Relaxed structures: Bi2Sb2S3Te3

In a sheet of Bi2Sb2S3Te3, a fraction x of the Sb atoms was replaced by As. Every composition used one cell of 10 atoms with 2 of these sites, and the atoms and the in-plane lattice relaxed.

A sheet of Bi2SbAsS3Te3, unstable to distortion according to a learned potential, relaxed in PBE (GPAW):
10
Lattice="7.1772 0 0 0 4.0917 0 0 0 20.3243" pbc="T T F"
Te 4.762 0 6.469
S 1.253 2.046 6.869
Sb 2.378 0 8.087
Bi 5.983 2.046 8.464
Te 3.526 2.046 10.38
Te 0.108 0 10.526
Bi 4.831 0 12.383
As 1.089 2.046 12.697
S 2.119 0 13.743
S 6.247 2.046 13.828

A sheet of Bi2As2S3Te3, unstable to distortion according to a learned potential, relaxed in PBE (GPAW):
10
Lattice="7.1075 0 0 0 4.0216 0 0 0 20.2059" pbc="T T F"
Te 4.577 0 6.449
S 1.366 2.011 6.931
As 2.401 0 7.987
Bi 5.94 2.011 8.412
Te 3.433 2.011 10.213
Te 0.144 0 10.438
Bi 4.791 0 12.238
As 1.081 2.011 12.667
S 2.098 0 13.728
S 6.151 2.011 13.761
